Relaxed structures from a DFT study of interstitial Cr in HfZrO4 (Cmmm)

They can include metastable forms and reference structures, such as a clean host or a free molecule. Learned potentials proposed many of the starting structures, and made any amorphous part.

A periodic cell (CrHf12O48Zr12, charge +4, atomic moments summing to 1.8 μB), relaxed in r2SCAN:
73
Lattice="6.855 -6.8707 0 -6.855 -6.8707 0 0 0 -9.7154" pbc="T T T"
Hf 3.351 -10.298 -9.676
O -1.389 -10.24 -9.694
Hf -6.792 -6.885 -9.673
O -4.731 -6.859 -9.654
Hf 0.073 -6.869 -9.67
O 4.814 -6.937 -9.692
O 1.299 -3.449 -9.654
Hf 3.359 -3.422 -9.673
O -0.013 -12.414 -8.088
Zr 0.004 -10.308 -8.086
O -3.45 -8.969 -8.089
O 3.356 -8.976 -8.085
O 0.066 -8.197 -8.086
Zr -3.3 -6.884 -8.086
Zr 3.419 -6.865 -8.087
O -0.004 -5.589 -8.081
O 3.435 -4.76 -8.087
O -3.429 -4.714 -8.083
Zr -0.133 -3.417 -8.083
O 0.019 -1.334 -8.086
Hf 3.346 -10.289 -6.486
O -1.392 -10.238 -6.488
Hf -6.79 -6.88 -6.5
O -4.731 -6.855 -6.517
Hf 0.076 -6.89 -6.48
O 4.814 -6.935 -6.486
O 1.299 -3.445 -6.516
Hf 3.358 -3.419 -6.501
O 1.286 -10.3 -6.43
O -2.015 -6.964 -6.416
O 2.137 -6.875 -6.431
O -1.42 -3.335 -6.415
O -0.029 -12.422 -4.858
Zr -0.169 -10.395 -4.904
Zr -3.474 -6.928 -4.888
Zr 3.589 -6.772 -4.904
O -0.019 -5.517 -4.928
O -3.416 -4.779 -4.92
O 3.449 -4.749 -4.859
Zr 0.042 -3.373 -4.887
O -3.483 -8.996 -4.845
O 0.052 -1.306 -4.846
O 3.123 -8.953 -4.578
O 0.285 -8.216 -4.59
O 1.345 -10.378 -3.237
O -1.384 -10.289 -3.225
Cr 1.711 -8.588 -3.224
Hf -6.815 -6.881 -3.232
O 4.807 -6.886 -3.228
O -4.762 -6.816 -3.229
O -2.128 -6.797 -3.227
O 2.079 -6.797 -3.236
Hf -0.179 -6.556 -3.236
Hf -3.252 -3.749 -3.219
O -1.304 -3.506 -3.226
O 1.33 -3.487 -3.229
Hf 3.383 -3.423 -3.229
O 3.128 -8.954 -1.88
O 0.308 -8.227 -1.892
O -0.017 -12.426 -1.602
Zr -0.159 -10.405 -1.554
O -3.486 -8.998 -1.613
Zr -3.477 -6.93 -1.57
Zr 3.585 -6.777 -1.555
O 3.443 -4.751 -1.602
Zr 0.046 -3.377 -1.57
O 0.055 -1.308 -1.614
O -0.01 -5.526 -1.537
O -3.417 -4.786 -1.528
O 1.289 -10.297 -0.025
O -2.013 -6.965 -0.041
O 2.134 -6.878 -0.026
O -1.416 -3.342 -0.04

A periodic cell (CrHf12O48Zr12, charge +2, atomic moments summing to 1.8 μB), relaxed in r2SCAN:
73
Lattice="6.855 -6.8707 0 -6.855 -6.8707 0 0 0 -9.7154" pbc="T T T"
Hf -6.832 -6.872 -9.695
O -2.107 -6.826 -9.695
Hf -0.072 -6.78 -9.691
Hf -3.377 -3.518 -9.691
O -1.34 -3.472 -9.695
Hf 3.384 -3.425 -9.695
O -1.385 -10.341 -9.624
O 4.793 -6.828 -9.625
O 0.072 -12.369 -8.121
Zr 0.043 -10.249 -8.092
O -3.433 -9.008 -8.072
O 3.438 -9.011 -8.11
O -0.03 -8.157 -8.11
Zr -3.47 -6.909 -8.083
Zr 3.366 -6.919 -8.091
O 0.044 -5.52 -8.093
O -3.491 -4.777 -8.094
O 3.338 -4.799 -8.121
Zr 0.022 -3.388 -8.082
O -0.016 -1.289 -8.073
Hf -0.032 -13.667 -6.479
O -1.308 -10.31 -6.479
O 1.363 -10.248 -6.479
O -4.805 -6.88 -6.479
Hf -0.039 -6.855 -6.479
O 2.045 -6.921 -6.48
O 4.716 -6.858 -6.478
O -2.108 -6.848 -6.479
Hf 3.44 -3.501 -6.479
Hf -3.41 -3.442 -6.479
O -1.34 -3.449 -6.479
O 1.358 -3.417 -6.479
Zr 0.042 -10.248 -4.866
O -3.431 -9.009 -4.885
Zr -3.469 -6.91 -4.875
Zr 3.364 -6.919 -4.866
O 0.046 -5.52 -4.864
O -3.49 -4.778 -4.864
Zr 0.022 -3.388 -4.875
O -0.014 -1.289 -4.885
O 0.069 -12.369 -4.836
O 3.437 -9.011 -4.848
O -0.03 -8.157 -4.847
O 3.335 -4.799 -4.836
O -1.385 -10.34 -3.333
Hf -6.832 -6.872 -3.263
O -2.107 -6.825 -3.263
Hf -0.071 -6.781 -3.266
O 4.792 -6.828 -3.334
Hf -3.377 -3.518 -3.267
O -1.34 -3.471 -3.262
Hf 3.384 -3.425 -3.262
O -4.778 -6.91 -3.224
O 1.331 -3.387 -3.225
O 1.361 -10.045 -3.065
O 2.047 -7.124 -3.064
O -0.056 -12.422 -1.621
Zr -0.268 -10.375 -1.621
O -3.372 -8.995 -1.621
O 3.611 -8.997 -1.621
Cr 1.704 -8.584 -1.621
O -0.203 -8.171 -1.621
Zr -3.424 -6.895 -1.621
Zr 3.677 -6.795 -1.621
O 0.017 -5.521 -1.621
O -3.462 -4.777 -1.621
O 3.459 -4.746 -1.621
Zr -0.023 -3.402 -1.621
O -0.073 -1.302 -1.621
O 1.361 -10.045 -0.177
O 2.048 -7.124 -0.177
O -4.778 -6.91 -0.018
O 1.331 -3.387 -0.017

A periodic cell (CrHf12O48Zr12, charge +2, atomic moments summing to 3.5 μB), relaxed in r2SCAN:
73
Lattice="6.855 -6.8707 0 -6.855 -6.8707 0 0 0 -9.7154" pbc="T T T"
Hf -6.812 -6.911 -9.681
O -2.094 -6.822 -9.688
Hf -0.052 -6.78 -9.685
Hf -3.403 -3.521 -9.684
O -1.357 -3.476 -9.688
Hf 3.363 -3.383 -9.682
O -1.403 -10.329 -9.622
O 4.806 -6.839 -9.632
O 0.053 -12.396 -8.12
Zr 0.045 -10.273 -8.097
O -3.442 -8.987 -8.068
O 3.407 -9.001 -8.123
O -0.002 -8.169 -8.123
Zr -3.464 -6.888 -8.078
Zr 3.367 -6.898 -8.103
O 0.038 -5.533 -8.083
O -3.481 -4.766 -8.08
O 3.346 -4.777 -8.125
Zr 0.014 -3.409 -8.079
O -0.005 -1.31 -8.069
Hf -0.039 -13.675 -6.478
O -1.319 -10.321 -6.472
O 1.354 -10.261 -6.474
Hf 3.434 -10.282 -6.478
O -4.8 -6.868 -6.478
O -2.098 -6.859 -6.479
Hf -0.027 -6.887 -6.48
O 2.054 -6.907 -6.484
O 4.727 -6.848 -6.486
Hf 3.446 -3.493 -6.479
O -1.349 -3.439 -6.479
O 1.353 -3.429 -6.48
Zr 0.041 -10.27 -4.855
O -3.442 -8.987 -4.889
Zr -3.461 -6.889 -4.879
Zr 3.362 -6.896 -4.861
O 0.034 -5.532 -4.878
O -3.485 -4.765 -4.874
Zr 0.017 -3.41 -4.88
O -0.005 -1.311 -4.889
O 0.062 -12.392 -4.832
O 3.41 -9 -4.835
O 0.001 -8.167 -4.835
O 3.354 -4.773 -4.838
O -1.399 -10.329 -3.326
O -2.09 -6.821 -3.269
Hf -0.044 -6.777 -3.273
O 4.811 -6.839 -3.336
Hf -3.396 -3.517 -3.273
O -1.354 -3.475 -3.269
Hf 3.365 -3.386 -3.276
Hf 0.045 -0.044 -3.276
O -4.765 -6.898 -3.218
O 1.319 -3.402 -3.217
O 1.319 -10.159 -3.076
O 2.097 -6.965 -3.107
O -0.104 -12.471 -1.623
Zr -0.322 -10.468 -1.612
O -3.385 -8.974 -1.622
O 3.582 -8.97 -1.622
Cr 1.704 -8.583 -1.62
O -0.174 -8.198 -1.62
Zr -3.392 -6.879 -1.622
Zr 3.73 -6.7 -1.63
O -0.007 -5.532 -1.62
O -3.44 -4.766 -1.622
O 3.511 -4.698 -1.62
Zr -0.056 -3.419 -1.62
O -0.063 -1.324 -1.62
O 2.088 -7.01 -0.165
O 1.31 -10.204 -0.136
O -4.767 -6.896 -0.025
O 1.317 -3.4 -0.024

A periodic cell (CrHf12O48Zr12), relaxed in r2SCAN:
73
Lattice="6.855 -6.8707 0 -6.855 -6.8707 0 0 0 -9.7154" pbc="T T T"
O 1.358 -10.324 -9.696
O -4.774 -6.887 -9.688
Hf 0.026 -6.874 -9.709
O 2.077 -6.867 -9.69
Hf 6.827 -6.864 -9.713
Hf -3.422 -3.445 -9.706
O 1.361 -3.443 -9.691
O -0.055 -12.413 -8.097
Zr -0.009 -10.305 -8.096
O -3.416 -9.003 -8.097
O 3.421 -9.005 -8.097
O 0.016 -8.194 -8.098
Zr -3.39 -6.911 -8.096
Zr 3.468 -6.884 -8.096
O -0.036 -5.555 -8.097
O -3.379 -4.773 -8.098
O 3.499 -4.773 -8.097
Zr -0.022 -3.414 -8.097
O 0.017 -1.322 -8.097
O 1.359 -10.325 -6.498
O -1.321 -10.239 -6.457
O -2.063 -6.981 -6.453
O 4.772 -6.959 -6.462
O -4.775 -6.885 -6.505
Hf 0.026 -6.875 -6.486
O 2.078 -6.867 -6.504
Hf 6.826 -6.865 -6.479
Hf 3.455 -3.462 -6.475
Hf -3.422 -3.446 -6.489
O 1.36 -3.442 -6.504
O -1.342 -3.347 -6.456
O -0.015 -12.402 -4.885
Zr 0.045 -10.283 -4.858
Zr -3.476 -6.954 -4.88
O -0.082 -5.488 -4.94
O -3.35 -4.836 -4.935
O 3.487 -4.77 -4.891
Zr 0.065 -3.372 -4.875
O 3.244 -9.077 -4.765
O -3.455 -9.024 -4.837
Zr 3.362 -6.935 -4.803
O 0.042 -1.297 -4.837
O 0.226 -8.141 -4.734
Hf -0.024 -13.669 -3.239
O 1.408 -10.531 -3.239
O -1.308 -10.263 -3.239
Cr 1.824 -8.511 -3.24
O -2.121 -6.868 -3.24
O 4.787 -6.86 -3.238
O -4.781 -6.82 -3.24
Hf -0.101 -6.624 -3.239
O 2 -6.487 -3.237
Hf -3.318 -3.696 -3.24
O -1.295 -3.456 -3.24
O 1.372 -3.485 -3.239
Hf 3.471 -3.539 -3.24
O 3.242 -9.076 -1.715
O 0.223 -8.142 -1.746
Zr 3.366 -6.933 -1.672
O -0.014 -12.402 -1.593
Zr 0.045 -10.282 -1.622
O -3.454 -9.024 -1.642
Zr -3.476 -6.954 -1.6
O 3.489 -4.77 -1.587
Zr 0.064 -3.372 -1.603
O 0.042 -1.297 -1.642
O -0.084 -5.487 -1.539
O -3.351 -4.836 -1.544
Hf -3.401 -10.331 -0.004
O -1.32 -10.239 -0.021
O -2.064 -6.98 -0.025
O 4.773 -6.96 -0.017
O -1.343 -3.347 -0.023

A periodic cell (CrHf12O48Zr12, atomic moments summing to 1.8 μB), relaxed in r2SCAN:
73
Lattice="6.855 -6.8707 0 -6.855 -6.8707 0 0 0 -9.7154" pbc="T T T"
Hf -3.407 -10.293 -9.699
O -1.344 -10.262 -9.684
O 1.349 -10.31 -9.699
O -4.785 -6.878 -9.686
O -2.091 -6.928 -9.711
Hf -0.013 -6.883 -9.68
O 2.063 -6.854 -9.685
O 4.762 -6.921 -9.699
Hf 6.833 -6.865 -9.702
O 1.358 -3.43 -9.692
O -0.027 -12.417 -8.086
Zr -0.005 -10.309 -8.089
O -3.43 -8.984 -8.08
O 3.411 -8.987 -8.107
O 0.013 -8.195 -8.069
Zr -3.41 -6.885 -8.083
Zr 3.434 -6.873 -8.082
O -0.034 -5.562 -8.052
O -3.388 -4.761 -8.139
O 3.448 -4.761 -8.089
Zr -0.013 -3.431 -8.097
O -0.005 -1.325 -8.084
O -1.338 -10.257 -6.466
O 1.361 -10.307 -6.474
O -4.787 -6.869 -6.489
O 2.075 -6.88 -6.464
O 4.764 -6.896 -6.473
Hf 6.833 -6.872 -6.475
Hf 3.442 -3.453 -6.469
Hf -3.414 -3.439 -6.503
O -1.331 -3.404 -6.483
O 1.354 -3.428 -6.487
O -2.074 -6.963 -6.439
Hf 0.007 -6.887 -6.448
O -0.047 -12.426 -4.873
Zr 0.016 -10.316 -4.859
O 3.489 -9.051 -4.867
Zr -3.483 -6.93 -4.863
O -0.067 -5.496 -4.916
O -3.392 -4.819 -4.94
O 3.472 -4.763 -4.87
Zr 0.031 -3.38 -4.874
O -3.457 -9.007 -4.835
Zr 3.417 -6.907 -4.838
O 0.008 -1.304 -4.834
O 0.204 -8.161 -4.67
Hf -3.339 -3.634 -3.279
Hf -0.036 -13.678 -3.223
O 1.38 -10.577 -3.242
O -1.331 -10.273 -3.243
O 4.75 -6.909 -3.216
O -4.8 -6.839 -3.227
O -2.135 -6.826 -3.238
Hf -0.109 -6.605 -3.196
O 2.043 -6.586 -3.228
O -1.299 -3.484 -3.222
O 1.362 -3.478 -3.239
Hf 3.455 -3.492 -3.235
Cr 1.656 -8.573 -3.119
O 3.22 -9.005 -1.756
O 0.018 -8.124 -1.657
O -0.052 -12.423 -1.582
Zr 0.004 -10.286 -1.613
O -3.448 -8.994 -1.63
Zr -3.476 -6.911 -1.594
Zr 3.396 -6.843 -1.595
O -3.372 -4.796 -1.57
O 3.476 -4.739 -1.581
Zr 0.052 -3.367 -1.599
O 0.023 -1.299 -1.627
O -0.045 -5.479 -1.505
Hf 3.421 -10.3 -0.011
O -1.355 -3.342 -0.02

A periodic cell (CrHf12O48Zr12, charge +6), relaxed in r2SCAN:
73
Lattice="6.855 -6.8707 0 -6.855 -6.8707 0 0 0 -9.7154" pbc="T T T"
O 1.343 -10.374 -9.71
O -1.316 -10.274 -9.713
O -2.121 -6.932 -9.71
Hf -6.789 -6.804 -9.664
Hf -3.478 -3.516 -9.677
O -1.342 -3.504 -9.713
Hf -3.272 -10.147 -9.631
Hf -0.186 -7.082 -9.613
O 4.803 -6.795 -9.637
O 3.402 -8.931 -8.16
O 0.012 -5.613 -8.163
O 3.402 -4.731 -8.159
O 0.04 -1.407 -8.169
Zr 0.033 -10.399 -8.051
O -3.49 -8.956 -8.087
O 0.049 -8.25 -8.064
O -0.011 -12.481 -8.034
Zr -3.47 -6.809 -8.05
Zr 3.523 -6.834 -7.999
O -3.406 -4.724 -8.042
Zr -0.14 -3.507 -8.001
O -1.377 -10.324 -6.492
O 1.342 -10.306 -6.468
Hf 3.38 -10.197 -6.457
O -4.774 -6.892 -6.469
O -2.061 -6.876 -6.49
Hf 0.01 -6.868 -6.476
O 2.093 -6.822 -6.512
O 1.313 -3.51 -6.519
Hf 3.406 -3.456 -6.492
Hf 0.036 -0.144 -6.464
O 4.746 -6.892 -6.417
O -1.337 -3.433 -6.421
O 0.021 -12.46 -4.932
Zr -0.04 -10.378 -4.89
O -3.501 -8.961 -4.896
O 0.093 -8.232 -4.877
Zr -3.403 -6.82 -4.896
Zr 3.348 -6.806 -4.873
O -3.438 -4.736 -4.912
O 3.318 -8.921 -4.782
O 0.065 -5.619 -4.809
O 3.36 -4.717 -4.829
Zr 0.104 -3.511 -4.836
O 0.097 -1.394 -4.798
O 4.837 -6.837 -3.41
O 1.314 -10.372 -3.252
Hf -3.388 -10.152 -3.322
Hf -0.081 -7.044 -3.31
Hf -6.762 -6.794 -3.317
Hf -3.505 -3.52 -3.291
O -1.387 -3.465 -3.322
O -1.366 -10.273 -3.231
O -4.741 -6.867 -3.244
O -2.066 -6.92 -3.231
O 1.338 -3.64 -3.022
O 2.094 -6.541 -2.868
Zr 3.978 -7.15 -1.682
O 3.437 -4.829 -1.652
Zr -0.309 -3.21 -1.698
O -0.041 -12.429 -1.629
Zr 0.038 -10.349 -1.632
O -3.486 -9.004 -1.603
O 3.475 -9.033 -1.623
O 0.067 -8.197 -1.601
Zr -3.464 -6.853 -1.63
O 0.054 -5.542 -1.65
O -3.399 -4.775 -1.623
O -0.303 -1.229 -1.631
Cr 1.773 -5.311 -1.398
O 1.457 -3.915 -0.361
O 2.049 -6.526 -0.243
O -4.77 -6.854 -0.008

A periodic cell (CrHf12O48Zr12, charge +1, atomic moments summing to 0.9 μB), relaxed in r2SCAN:
73
Lattice="6.855 -6.8707 0 -6.855 -6.8707 0 0 0 -9.7154" pbc="T T T"
Hf -3.417 -10.305 -9.71
O 1.35 -10.321 -9.704
Hf 3.417 -10.29 -9.708
O -4.759 -6.876 -9.687
Hf 0.031 -6.895 -9.707
O 2.095 -6.864 -9.703
O 1.35 -3.442 -9.689
Hf 0.006 -0.011 -9.709
O -0.035 -12.427 -8.097
Zr -0.015 -10.321 -8.096
O -3.42 -8.982 -8.097
O 3.41 -8.98 -8.097
O 0.036 -8.208 -8.097
Zr -3.372 -6.882 -8.097
Zr 3.467 -6.865 -8.097
O -0.026 -5.578 -8.097
O 3.483 -4.759 -8.097
O -3.384 -4.738 -8.096
Zr -0.036 -3.433 -8.096
O 0.013 -1.334 -8.097
Hf -3.415 -10.305 -6.485
O 1.35 -10.322 -6.489
Hf 3.416 -10.29 -6.486
O -1.334 -10.247 -6.466
O -2.049 -6.976 -6.452
O -4.76 -6.874 -6.506
Hf 0.031 -6.896 -6.487
O 2.096 -6.865 -6.492
O 4.783 -6.938 -6.467
O 1.35 -3.441 -6.506
O -1.358 -3.342 -6.453
Hf 0.006 -0.011 -6.484
O -0.039 -12.426 -4.885
Zr 0.017 -10.324 -4.864
Zr -3.46 -6.935 -4.878
Zr 3.421 -6.866 -4.862
O -0.049 -5.502 -4.949
O -3.359 -4.816 -4.949
O 3.488 -4.758 -4.887
Zr 0.05 -3.383 -4.877
O -3.457 -9.008 -4.838
O 0.047 -1.308 -4.839
O 3.219 -9.027 -4.7
O 0.234 -8.163 -4.699
Hf -0.014 -13.696 -3.239
O 1.376 -10.591 -3.239
O -1.322 -10.267 -3.239
Cr 1.735 -8.587 -3.239
O 4.767 -6.917 -3.239
O -4.774 -6.817 -3.24
O -2.103 -6.829 -3.24
Hf -0.076 -6.608 -3.24
O 2.07 -6.578 -3.238
Hf -3.334 -3.712 -3.239
O -1.307 -3.488 -3.239
O 1.364 -3.498 -3.239
Hf 3.456 -3.496 -3.24
O 3.218 -9.027 -1.777
O 0.232 -8.164 -1.78
O -0.038 -12.426 -1.593
Zr 0.017 -10.324 -1.615
O -3.456 -9.009 -1.641
Zr -3.461 -6.936 -1.601
Zr 3.423 -6.865 -1.616
O 3.49 -4.758 -1.591
Zr 0.049 -3.383 -1.602
O 0.047 -1.308 -1.64
O -0.051 -5.502 -1.531
O -3.361 -4.816 -1.53
O -1.334 -10.247 -0.012
O -2.05 -6.976 -0.026
O 4.783 -6.939 -0.011
O -1.358 -3.342 -0.026

A periodic cell (CrHf12O48Zr12, charge +1, atomic moments summing to 2.6 μB), relaxed in r2SCAN:
73
Lattice="6.855 -6.8707 0 -6.855 -6.8707 0 0 0 -9.7154" pbc="T T T"
Hf -6.838 -6.866 -9.698
O -2.112 -6.827 -9.694
Hf -0.073 -6.789 -9.688
O 4.79 -6.826 -9.654
Hf -3.409 -3.531 -9.682
O -1.345 -3.481 -9.692
Hf 3.382 -3.42 -9.7
O -1.396 -10.323 -9.617
O 0.034 -12.398 -8.096
Zr 0.037 -10.281 -8.079
O -3.44 -8.994 -8.082
O 3.42 -9.008 -8.116
O -0.024 -8.171 -8.118
Zr -3.475 -6.897 -8.081
Zr 3.378 -6.904 -8.121
O 0.027 -5.527 -8.087
O -3.444 -4.78 -8.064
O 3.34 -4.786 -8.118
Zr 0.008 -3.4 -8.083
O -0.003 -1.302 -8.085
Hf -0.037 -13.695 -6.477
O 1.358 -10.258 -6.46
Hf 3.439 -10.292 -6.473
O -4.801 -6.876 -6.476
O -2.103 -6.876 -6.482
Hf -0.031 -6.877 -6.483
O 2.05 -6.911 -6.497
O 4.733 -6.86 -6.514
Hf 3.444 -3.473 -6.481
O -1.345 -3.422 -6.476
O 1.354 -3.421 -6.482
O -1.325 -10.309 -6.444
O -3.445 -8.995 -4.872
Zr -3.455 -6.897 -4.875
Zr 3.371 -6.887 -4.878
O -0.003 -5.518 -4.893
O -3.476 -4.77 -4.869
O 3.374 -4.77 -4.862
Zr 0.027 -3.401 -4.876
O -0.008 -1.303 -4.876
O 0.067 -12.383 -4.84
Zr 0.029 -10.265 -4.837
O 3.431 -8.997 -4.84
O -0.013 -8.161 -4.84
O -1.383 -10.343 -3.303
Hf -6.829 -6.878 -3.259
O -2.102 -6.816 -3.265
Hf -0.039 -6.767 -3.275
O 4.804 -6.846 -3.341
Hf -3.374 -3.508 -3.269
O -1.335 -3.471 -3.263
Hf 3.391 -3.432 -3.261
O -4.771 -6.898 -3.228
O 2.074 -6.875 -3.215
O 1.33 -3.412 -3.224
O 1.368 -10.076 -3.086
Zr 3.639 -6.795 -1.658
O -0.055 -12.438 -1.63
Zr -0.231 -10.373 -1.585
O -3.395 -8.986 -1.625
O 3.621 -9.006 -1.614
Cr 1.704 -8.584 -1.62
O -0.212 -8.162 -1.627
Zr -3.413 -6.892 -1.627
O 0.006 -5.521 -1.614
O -3.453 -4.776 -1.628
O 3.463 -4.73 -1.613
Zr -0.034 -3.405 -1.615
O -0.053 -1.311 -1.618
O 2.039 -7.092 -0.156
O 1.333 -10.294 -0.027
O -4.778 -6.886 -0.018
O 1.324 -3.4 -0.014

A periodic cell (CrHf12O48Zr12, charge +3, atomic moments summing to 2.7 μB), relaxed in r2SCAN:
73
Lattice="6.855 -6.8707 0 -6.855 -6.8707 0 0 0 -9.7154" pbc="T T T"
Hf -6.809 -6.907 -9.681
O -2.097 -6.827 -9.69
Hf -0.075 -6.772 -9.684
Hf -3.373 -3.525 -9.685
O -1.35 -3.471 -9.69
Hf 3.362 -3.391 -9.68
O -1.395 -10.334 -9.615
O 4.803 -6.838 -9.615
O 0.077 -12.368 -8.137
Zr 0.04 -10.246 -8.087
O -3.436 -9.005 -8.058
O 3.419 -9.014 -8.113
O -0.012 -8.156 -8.113
Zr -3.466 -6.906 -8.077
Zr 3.366 -6.924 -8.089
O 0.065 -5.523 -8.097
O -3.513 -4.775 -8.098
O 3.332 -4.8 -8.136
Zr 0.018 -3.391 -8.077
O -0.012 -1.292 -8.058
Hf -0.026 -13.648 -6.479
O -1.304 -10.313 -6.479
O 1.354 -10.248 -6.479
O -4.803 -6.872 -6.478
Hf -0.03 -6.857 -6.479
O 2.053 -6.92 -6.479
O 4.711 -6.855 -6.479
O -2.101 -6.835 -6.479
O -1.347 -3.462 -6.479
Hf 3.434 -3.52 -6.479
Hf -3.418 -3.441 -6.479
O 1.356 -3.425 -6.479
Zr 0.041 -10.245 -4.869
O -3.435 -9.005 -4.9
Zr -3.465 -6.906 -4.881
Zr 3.367 -6.923 -4.87
O 0.066 -5.523 -4.86
O -3.512 -4.774 -4.86
Zr 0.018 -3.392 -4.881
O -0.012 -1.292 -4.9
O 0.075 -12.368 -4.821
O 3.42 -9.013 -4.845
O -0.011 -8.155 -4.844
O 3.33 -4.8 -4.821
O -1.395 -10.33 -3.342
Hf -6.809 -6.907 -3.278
O -2.097 -6.827 -3.267
Hf -0.074 -6.773 -3.273
O 4.803 -6.835 -3.343
Hf -3.373 -3.525 -3.273
O -1.35 -3.47 -3.267
Hf 3.362 -3.391 -3.277
O -4.768 -6.917 -3.219
O 1.321 -3.381 -3.219
O 1.339 -10.029 -3.007
O 2.068 -7.141 -3.006
O -0.09 -12.448 -1.621
Zr -0.353 -10.451 -1.621
O -3.359 -8.986 -1.621
O 3.571 -8.978 -1.622
Cr 1.704 -8.584 -1.621
O -0.164 -8.19 -1.62
Zr -3.41 -6.888 -1.621
Zr 3.761 -6.717 -1.621
O 0.001 -5.528 -1.621
O -3.447 -4.77 -1.621
O 3.498 -4.721 -1.621
Zr -0.037 -3.41 -1.621
O -0.088 -1.311 -1.621
O 1.34 -10.027 -0.236
O 2.069 -7.139 -0.234
O -4.768 -6.916 -0.023
O 1.321 -3.381 -0.022

A periodic cell (CrHf12O48Zr12, charge +5, atomic moments summing to 0.9 μB), relaxed in r2SCAN:
73
Lattice="6.855 -6.8707 0 -6.855 -6.8707 0 0 0 -9.7154" pbc="T T T"
O -1.326 -10.288 -9.711
Hf -3.306 -10.161 -9.659
O -2.13 -6.913 -9.702
Hf -6.793 -6.827 -9.668
Hf -3.479 -3.488 -9.679
O -1.362 -3.465 -9.682
Hf -0.192 -7.062 -9.629
O 4.808 -6.826 -9.631
O 0.055 -1.403 -8.156
Zr 0.025 -10.395 -8.062
O -3.499 -8.955 -8.094
O 3.383 -8.927 -8.147
O 0.041 -8.249 -8.076
Zr -3.484 -6.813 -8.055
O 0.001 -5.615 -8.149
O -3.423 -4.725 -8.054
O 3.417 -4.73 -8.144
O -0.009 -12.48 -8.043
Zr 3.518 -6.825 -8.004
Zr -0.101 -3.516 -8.018
O -1.366 -10.313 -6.485
O 1.344 -10.312 -6.476
Hf 3.391 -10.209 -6.463
O -4.778 -6.886 -6.464
O -2.07 -6.885 -6.494
Hf 0.006 -6.881 -6.473
O 2.088 -6.829 -6.512
O 1.327 -3.505 -6.51
Hf 3.414 -3.445 -6.491
Hf 0.026 -0.132 -6.466
O 4.742 -6.891 -6.418
O -1.33 -3.44 -6.443
O 0.027 -12.461 -4.923
Zr -0.021 -10.372 -4.885
O -3.493 -8.963 -4.878
O 0.095 -8.229 -4.865
Zr -3.403 -6.827 -4.893
Zr 3.327 -6.805 -4.861
O -3.436 -4.736 -4.905
O 3.319 -8.927 -4.798
O 0.058 -5.616 -4.822
O 3.373 -4.724 -4.84
Zr 0.101 -3.513 -4.837
O 0.102 -1.394 -4.813
O 4.851 -6.876 -3.427
Hf 3.359 -10.372 -3.288
Hf -3.391 -10.181 -3.301
Hf -0.075 -7.018 -3.285
Hf -6.758 -6.816 -3.314
O -1.381 -3.457 -3.323
O 1.32 -10.371 -3.24
O -1.361 -10.288 -3.244
O -4.739 -6.857 -3.241
O -2.068 -6.9 -3.239
O 1.341 -3.647 -3.038
O 2.112 -6.566 -2.891
Zr 3.978 -7.108 -1.693
Zr -0.301 -3.261 -1.668
O -0.066 -12.442 -1.632
Zr 0.014 -10.35 -1.631
O -3.455 -8.98 -1.616
O 3.475 -9.007 -1.627
O 0.035 -8.21 -1.602
Zr -3.451 -6.847 -1.632
O -0.005 -5.542 -1.642
O -3.389 -4.759 -1.621
O 3.484 -4.814 -1.638
O -0.245 -1.257 -1.63
Cr 1.775 -5.337 -1.39
O 1.446 -3.865 -0.339
O 2.032 -6.541 -0.226
O 1.336 -10.371 -0.005
O -4.773 -6.85 -0.019

A periodic cell (CrHf12O48Zr12, charge +6), relaxed in r2SCAN:
73
Lattice="6.855 -6.8707 0 -6.855 -6.8707 0 0 0 -9.7154" pbc="T T T"
O -1.387 -10.248 -9.69
Hf -6.757 -6.909 -9.665
O -4.706 -6.852 -9.659
O 4.835 -6.932 -9.674
O 1.299 -3.468 -9.659
Hf 3.352 -3.408 -9.667
Hf 0.075 -6.744 -9.611
Hf -3.481 -3.54 -9.633
O 0.028 -12.391 -8.118
Zr 0.033 -10.287 -8.108
O -3.439 -8.995 -8.084
O 3.357 -9.013 -8.124
O 0.093 -8.169 -8.123
Zr -3.276 -6.937 -8.086
Zr 3.402 -6.899 -8.099
O 3.417 -4.79 -8.114
O -3.425 -4.749 -8.056
Zr -0.13 -3.382 -8.078
O 0.031 -1.32 -8.081
O 0.015 -5.557 -8.04
Hf 3.354 -10.294 -6.511
O -1.382 -10.247 -6.526
O -4.721 -6.859 -6.539
Hf 0.086 -6.944 -6.458
O 4.823 -6.94 -6.519
Hf -6.774 -6.828 -6.514
Hf 3.364 -3.477 -6.517
O 1.311 -3.446 -6.532
O 1.294 -10.265 -6.431
O -2.001 -6.993 -6.42
O 2.161 -6.927 -6.416
O -1.424 -3.311 -6.41
O -0.004 -5.502 -4.953
O -3.412 -4.816 -4.977
Zr -0.185 -10.361 -4.938
O -3.469 -9.021 -4.878
Zr -3.488 -6.97 -4.918
Zr 3.635 -6.783 -4.931
Zr 0.075 -3.353 -4.91
O 0.065 -1.292 -4.88
O -0.042 -12.404 -4.841
O 3.48 -4.773 -4.842
O 0.243 -8.192 -4.625
O 3.093 -8.968 -4.498
Hf -3.463 -10.258 -3.251
O 1.374 -10.308 -3.264
Hf -6.803 -6.921 -3.254
O 2.082 -6.897 -3.27
Hf -0.198 -6.562 -3.322
Hf -3.2 -3.842 -3.31
O -1.358 -10.232 -3.224
O 4.796 -6.965 -3.219
O -4.757 -6.827 -3.244
O -2.136 -6.757 -3.245
O -1.297 -3.492 -3.243
O 1.347 -3.479 -3.243
Cr 1.813 -8.614 -3.022
O 0.452 -8.304 -1.973
O 3.05 -8.929 -1.875
O -0.051 -12.463 -1.621
O -3.479 -8.991 -1.616
Zr -3.475 -6.938 -1.577
O 0.052 -5.568 -1.604
O -3.463 -4.769 -1.581
O 3.49 -4.718 -1.622
Zr 0.068 -3.391 -1.581
O 0.074 -1.327 -1.614
Zr -0.2 -10.494 -1.542
Zr 3.665 -6.672 -1.523
O 1.304 -10.29 -0.083
O -1.988 -6.927 -0.06
O 2.149 -6.888 -0.083
O -1.417 -3.394 -0.06
